Relaxed structures: CoTeS

In a sheet of CoTeS, one S atom in 12 was replaced by B, P or Se. All runs used one cell of 36 atoms, in which the atoms and the in-plane lattice relaxed.

A sheet of CoTeS, relaxed in r2SCAN:
36
Lattice="0 11.6544 0 -10.093 -5.8272 0 0 0 15.5984" pbc="T T F"
S -8.411 -4.856 6.411
S -6.729 -1.942 6.411
S -3.364 -1.942 6.411
S -8.411 0.971 6.411
S -5.046 0.971 6.411
S -1.682 0.971 6.411
S -6.729 3.885 6.411
S -3.364 3.885 6.411
S 0 3.885 6.411
S -5.046 6.798 6.411
S -1.682 6.798 6.411
S 0 9.712 6.411
Co -8.411 -2.914 7.486
Co -5.046 -2.914 7.486
Co -6.729 0 7.486
Co -3.364 0 7.486
Co 0 0 7.486
Co -8.411 2.914 7.486
Co -5.046 2.914 7.486
Co -1.682 2.914 7.486
Co -6.729 5.827 7.486
Co -3.364 5.827 7.486
Co 0 5.827 7.486
Co -1.682 8.741 7.486
Te -6.729 -3.885 9.21
Te -8.411 -0.971 9.21
Te -5.046 -0.971 9.21
Te -1.682 -0.971 9.21
Te -6.729 1.942 9.21
Te -3.364 1.942 9.21
Te 0 1.942 9.21
Te -8.411 4.856 9.21
Te -5.046 4.856 9.21
Te -1.682 4.856 9.21
Te -3.364 7.77 9.21
Te 0 7.77 9.21

A sheet of CoTeS, relaxed in PBEsol:
36
Lattice="0 11.5015 0 -9.9606 -5.7507 0 0 0 15.5984" pbc="T T F"
S -8.3 -4.792 6.423
S -6.64 -1.917 6.423
S -3.32 -1.917 6.423
S -8.3 0.958 6.423
S -4.98 0.958 6.423
S -1.66 0.958 6.423
S -6.64 3.834 6.423
S -3.32 3.834 6.423
S 0 3.834 6.423
S -4.98 6.709 6.423
S -1.66 6.709 6.423
S 0 9.585 6.423
Co -8.3 -2.875 7.473
Co -4.98 -2.875 7.473
Co -6.64 0 7.473
Co -3.32 0 7.473
Co 0 0 7.473
Co -8.3 2.875 7.473
Co -4.98 2.875 7.473
Co -1.66 2.875 7.473
Co -6.64 5.751 7.473
Co -3.32 5.751 7.473
Co 0 5.751 7.473
Co -1.66 8.626 7.473
Te -6.64 -3.834 9.211
Te -8.3 -0.958 9.211
Te -4.98 -0.958 9.211
Te -1.66 -0.958 9.211
Te -6.64 1.917 9.211
Te -3.32 1.917 9.211
Te 0 1.917 9.211
Te -8.3 4.792 9.211
Te -4.98 4.792 9.211
Te -1.66 4.792 9.211
Te -3.32 7.668 9.211
Te 0 7.668 9.211

A sheet of CoTeS, relaxed in HSE06:
36
Lattice="0 11.397 0 -9.8701 -5.6985 0 0 0 15.5984" pbc="T T F"
S -8.225 -4.749 6.343
S -6.58 -1.9 6.343
S -3.29 -1.9 6.343
S -8.225 0.95 6.343
S -4.935 0.95 6.343
S -1.645 0.95 6.343
S -6.58 3.799 6.343
S -3.29 3.799 6.343
S 0 3.799 6.343
S -4.935 6.648 6.343
S -1.645 6.648 6.343
S 0 9.498 6.343
Co -8.225 -2.849 7.489
Co -4.935 -2.849 7.489
Co -6.58 0 7.489
Co -3.29 0 7.489
Co 0 0 7.489
Co -8.225 2.849 7.489
Co -4.935 2.849 7.489
Co -1.645 2.849 7.489
Co -6.58 5.699 7.489
Co -3.29 5.699 7.489
Co 0 5.699 7.489
Co -1.645 8.548 7.489
Te -6.58 -3.799 9.276
Te -8.225 -0.95 9.276
Te -4.935 -0.95 9.276
Te -1.645 -0.95 9.276
Te -6.58 1.9 9.276
Te -3.29 1.9 9.276
Te 0 1.9 9.276
Te -8.225 4.749 9.276
Te -4.935 4.749 9.276
Te -1.645 4.749 9.276
Te -3.29 7.598 9.276
Te 0 7.598 9.276

B substituting for S in a sheet of CoTeS, 1 in 12, relaxed in r2SCAN:
36
Lattice="0 11.6723 0 -10.1085 -5.8361 0 0 0 15.5984" pbc="T T F"
S -10.088 -1.995 6.39
S -6.759 -1.995 6.39
S -3.359 -1.939 6.375
S -8.424 0.96 6.375
S -5.054 0.973 6.395
S -1.632 0.98 6.39
S -10.075 3.933 6.39
S -6.772 3.933 6.39
S -3.38 3.897 6.375
S -5.107 6.816 6.39
S -1.685 6.809 6.395
B -8.424 -4.863 7.29
Co -8.424 -2.881 7.518
Co -5.04 -2.91 7.461
Co -10.091 -0.025 7.453
Co -6.756 -0.025 7.453
Co -3.339 -0.002 7.453
Co -0.032 -0.018 7.518
Co -8.424 2.902 7.461
Co -5.067 2.945 7.453
Co -1.699 2.926 7.461
Co -6.707 5.818 7.518
Co -3.4 5.834 7.453
Co -1.672 8.782 7.453
Te -6.709 -3.874 9.151
Te -5.02 -0.96 9.167
Te -1.716 -0.991 9.212
Te -8.424 -0.937 9.212
Te -10.103 1.91 9.167
Te -6.745 1.91 9.167
Te -3.397 1.968 9.167
Te -0.03 1.962 9.151
Te -8.424 4.829 9.151
Te -5.023 4.845 9.212
Te -1.719 4.876 9.167
Te -3.342 7.804 9.167

B substituting for S in a sheet of CoTeS, 1 in 12, relaxed in PBEsol:
36
Lattice="0 11.4764 0 -9.9389 -5.7382 0 0 0 15.5984" pbc="T T F"
S -9.92 -1.964 6.38
S -6.645 -1.964 6.38
S -3.306 -1.909 6.368
S -8.282 0.949 6.368
S -4.969 0.956 6.444
S -1.603 0.966 6.38
S -3.32 3.829 6.368
S -9.904 3.867 6.38
S -6.661 3.867 6.38
S -5.023 6.704 6.38
S -1.656 6.695 6.444
B -8.282 -4.782 7.233
Co -4.952 -2.859 7.441
Co -9.896 -0.04 7.443
Co -6.669 -0.04 7.443
Co -3.257 -0.017 7.443
Co -8.282 2.849 7.441
Co -4.983 2.926 7.443
Co -1.674 2.879 7.441
Co -3.369 5.721 7.443
Co -1.643 8.664 7.443
Co -8.282 -2.82 7.501
Co -0.042 -0.024 7.501
Co -6.584 5.714 7.501
Te -6.601 -3.811 9.16
Te -4.949 -0.944 9.172
Te -6.626 1.889 9.172
Te -3.333 1.924 9.172
Te -0.025 1.927 9.16
Te -8.282 4.753 9.16
Te -1.677 4.794 9.172
Te 0 7.627 9.172
Te -3.292 7.663 9.172
Te -1.685 -0.973 9.263
Te -8.282 -0.924 9.263
Te -4.941 4.766 9.263

B substituting for S in a sheet of CoTeS, 1 in 12, relaxed in HSE06:
36
Lattice="0 11.3638 0 -9.8413 -5.6819 0 0 0 15.5984" pbc="T T F"
S -9.82 -1.944 6.297
S -6.582 -1.944 6.297
S -3.267 -1.886 6.331
S -8.201 0.932 6.331
S -4.921 0.947 6.309
S -1.587 0.954 6.297
S -9.809 3.831 6.297
S -6.594 3.831 6.297
S -3.294 3.796 6.331
S -4.974 6.636 6.297
S -1.64 6.629 6.309
B -8.201 -4.735 7.135
Co -8.201 -2.808 7.514
Co -4.926 -2.844 7.461
Co -6.56 -0.036 7.457
Co -3.249 0.018 7.457
Co -0.029 -0.016 7.514
Co -8.201 2.847 7.461
Co -1.635 2.838 7.461
Co -4.952 2.859 7.457
Co 0 5.646 7.457
Co -6.532 5.665 7.514
Co -3.312 5.7 7.457
Co -1.609 8.541 7.457
Te -6.559 -3.787 9.243
Te -0.002 1.895 9.243
Te -8.201 4.732 9.243
Te -4.864 -0.952 9.257
Te -1.669 -0.964 9.274
Te -8.201 -0.914 9.274
Te -9.808 1.848 9.257
Te -6.594 1.848 9.257
Te -3.304 1.946 9.257
Te -4.892 4.718 9.274
Te -1.697 4.729 9.257
Te -3.257 7.628 9.257

P substituting for S in a sheet of CoTeS, 1 in 12, relaxed in r2SCAN:
36
Lattice="0 11.7423 0 -10.1691 -5.8711 0 0 0 15.5984" pbc="T T F"
S -6.761 -1.942 6.403
S -3.374 -1.948 6.401
S -8.474 0.96 6.401
S -5.085 0.979 6.423
S -1.717 0.987 6.403
S -6.776 3.891 6.403
S -3.406 3.923 6.401
S -0.019 3.929 6.403
S -1.695 6.85 6.423
S -5.063 6.858 6.403
S -0.003 9.762 6.403
P -8.474 -4.893 6.851
Co -5.054 -2.918 7.474
Co -8.474 -2.824 7.5
Co -0.097 -0.056 7.5
Co -10.164 0 7.482
Co -6.785 0 7.482
Co -3.387 -0.005 7.482
Co -8.474 2.9 7.474
Co -5.082 2.94 7.482
Co -1.726 2.954 7.474
Co -6.682 5.815 7.5
Co -3.392 5.866 7.482
Co -1.698 8.811 7.482
Te -6.753 -3.899 9.098
Te -0.026 1.972 9.098
Te -8.474 4.863 9.098
Te -5.08 -0.979 9.194
Te -1.744 -1.007 9.231
Te -8.474 -0.922 9.231
Te -10.166 1.953 9.194
Te -6.783 1.953 9.194
Te -3.392 1.962 9.194
Te -5.035 4.864 9.231
Te -1.7 4.892 9.194
Te -3.388 7.833 9.194

P substituting for S in a sheet of CoTeS, 1 in 12, relaxed in PBEsol:
36
Lattice="0 11.569 0 -10.0191 -5.7845 0 0 0 15.5984" pbc="T T F"
S -6.648 -1.911 6.413
S -3.315 -1.914 6.391
S -8.349 0.935 6.391
S -1.701 0.983 6.413
S -6.68 3.821 6.413
S -3.365 3.871 6.391
S -0.031 3.874 6.413
S -4.979 6.767 6.413
S 0.001 9.605 6.413
S -5.01 0.964 6.471
S -1.67 6.749 6.471
P -8.349 -4.82 6.791
Co -4.957 -2.862 7.453
Co -8.349 -2.761 7.478
Co -0.113 -0.065 7.478
Co -9.993 -0.002 7.476
Co -6.705 -0.002 7.476
Co -3.325 -0.021 7.476
Co -8.349 2.832 7.453
Co -4.998 2.916 7.476
Co -1.722 2.922 7.453
Co -6.566 5.719 7.478
Co -3.355 5.763 7.476
Co -1.681 8.7 7.476
Te -6.663 -3.847 9.079
Te -0.016 1.938 9.079
Te -8.349 4.801 9.079
Te -5.01 -0.964 9.206
Te -6.679 1.929 9.206
Te -3.339 1.928 9.206
Te -1.669 4.82 9.206
Te -3.34 7.712 9.206
Te 0 7.713 9.206
Te -1.716 -0.991 9.263
Te -8.349 -0.911 9.263
Te -4.964 4.794 9.263

P substituting for S in a sheet of CoTeS, 1 in 12, relaxed in HSE06:
36
Lattice="0 11.5224 0 -9.9787 -5.7612 0 0 0 15.5984" pbc="T T F"
S -6.621 -1.904 6.344
S -3.29 -1.9 6.328
S -8.316 0.919 6.328
S -4.989 0.96 6.349
S -1.694 0.979 6.344
S -9.977 3.805 6.344
S -6.654 3.805 6.344
S -3.362 3.862 6.328
S -0.032 3.858 6.344
S -4.959 6.741 6.344
S -1.663 6.721 6.349
P -8.316 -4.801 6.922
Co -4.938 -2.851 7.476
Co -8.316 -2.745 7.51
Co -0.118 -0.068 7.51
Co -6.649 -0.001 7.483
Co -3.327 0.003 7.483
Co -8.316 2.821 7.476
Co -4.992 2.878 7.483
Co -1.715 2.911 7.476
Co -6.535 5.693 7.51
Co -3.325 5.765 7.483
Co -0.003 5.76 7.483
Co -1.661 8.639 7.483
Te -6.612 -3.818 9.115
Te -0.04 1.944 9.115
Te -8.316 4.755 9.115
Te -1.724 -0.995 9.287
Te -8.316 -0.89 9.287
Te -4.975 -0.945 9.26
Te -6.647 1.9 9.26
Te -3.347 1.925 9.26
Te -4.928 4.766 9.287
Te -1.678 4.816 9.26
Te -3.306 7.687 9.26
Te -0.006 7.661 9.26

Se substituting for S in a sheet of CoTeS, 1 in 12, relaxed in r2SCAN:
36
Lattice="0 11.6881 0 -10.1222 -5.8441 0 0 0 15.5984" pbc="T T F"
Se -8.435 -4.87 6.285
S -6.736 -1.927 6.413
S -3.372 -1.947 6.423
S -8.435 0.972 6.423
S -5.061 0.974 6.428
S -1.712 0.974 6.413
S -6.736 3.875 6.413
S -3.376 3.897 6.423
S -0.012 3.918 6.413
S -5.036 6.818 6.413
S -1.687 6.818 6.428
S -0.012 9.719 6.413
Co -5.056 -2.919 7.489
Co -8.435 -2.846 7.491
Co -6.747 0.007 7.497
Co -3.38 -0.002 7.497
Co -0.066 -0.038 7.491
Co -8.435 2.916 7.489
Co -5.056 2.918 7.497
Co -1.692 2.925 7.489
Co -6.682 5.806 7.491
Co -3.368 5.842 7.497
Co -0.001 5.851 7.497
Co -1.692 8.762 7.497
Te -10.109 -3.904 9.165
Te -6.762 -3.904 9.165
Te -5.072 -0.981 9.214
Te -1.71 -0.987 9.235
Te -8.435 -0.948 9.235
Te -3.363 1.942 9.214
Te -6.749 1.961 9.214
Te -8.435 4.886 9.165
Te -5.038 4.857 9.235
Te -1.677 4.863 9.214
Te -3.385 7.786 9.214
Te 0.001 7.805 9.214

Se substituting for S in a sheet of CoTeS, 1 in 12, relaxed in PBEsol:
36
Lattice="0 11.5297 0 -9.985 -5.7649 0 0 0 15.5984" pbc="T T F"
Se -8.321 -4.804 6.332
S -6.636 -1.903 6.413
S -3.319 -1.916 6.423
S -8.321 0.95 6.423
S -1.691 0.97 6.413
S -6.651 3.816 6.413
S -3.338 3.849 6.423
S -0.021 3.862 6.413
S -4.966 6.734 6.413
S -0.006 9.581 6.413
S -4.993 0.961 6.468
S -1.664 6.726 6.468
Co -4.978 -2.874 7.468
Co -8.321 -2.773 7.479
Co -0.095 -0.055 7.479
Co -9.975 -0.006 7.486
Co -6.667 -0.006 7.486
Co -3.318 -0.005 7.486
Co -8.321 2.866 7.468
Co -4.993 2.894 7.486
Co -1.678 2.891 7.468
Co -6.562 5.71 7.479
Co -3.339 5.759 7.486
Co -1.664 8.659 7.486
Te -9.975 -3.849 9.142
Te -6.667 -3.849 9.142
Te -8.321 4.816 9.142
Te -5.002 -0.965 9.215
Te -6.656 1.932 9.215
Te -3.32 1.916 9.215
Te -1.655 4.8 9.215
Te -3.337 7.681 9.215
Te -0.001 7.697 9.215
Te -1.688 -0.975 9.265
Te -8.321 -0.933 9.265
Te -4.969 4.79 9.265

Se substituting for S in a sheet of CoTeS, 1 in 12, relaxed in HSE06:
36
Lattice="0 11.4328 0 -9.9011 -5.7164 0 0 0 15.5984" pbc="T T F"
Se -8.251 -4.764 6.234
S -6.59 -1.887 6.342
S -1.672 0.953 6.342
S -6.59 3.792 6.342
S -0.011 3.83 6.342
S -4.929 6.669 6.342
S -0.011 9.508 6.342
S -3.299 -1.905 6.361
S -8.251 0.951 6.361
S -4.951 0.953 6.355
S -3.302 3.812 6.361
S -1.65 6.669 6.355
Co -4.952 -2.859 7.491
Co -8.251 -2.789 7.495
Co -6.596 0.004 7.498
Co -3.307 0.002 7.498
Co -0.06 -0.035 7.495
Co -8.251 2.859 7.491
Co -4.949 2.852 7.498
Co -1.649 2.858 7.491
Co -6.541 5.682 7.495
Co -3.294 5.718 7.498
Co -0.005 5.721 7.498
Co -1.651 8.568 7.498
Te -9.886 -3.82 9.238
Te -6.616 -3.82 9.238
Te -8.251 4.782 9.238
Te -4.949 -0.962 9.278
Te -1.677 -0.968 9.294
Te -8.251 -0.921 9.294
Te -9.892 1.909 9.278
Te -6.61 1.909 9.278
Te -3.293 1.912 9.278
Te -4.923 4.748 9.294
Te -1.652 4.754 9.278
Te -3.308 7.628 9.278
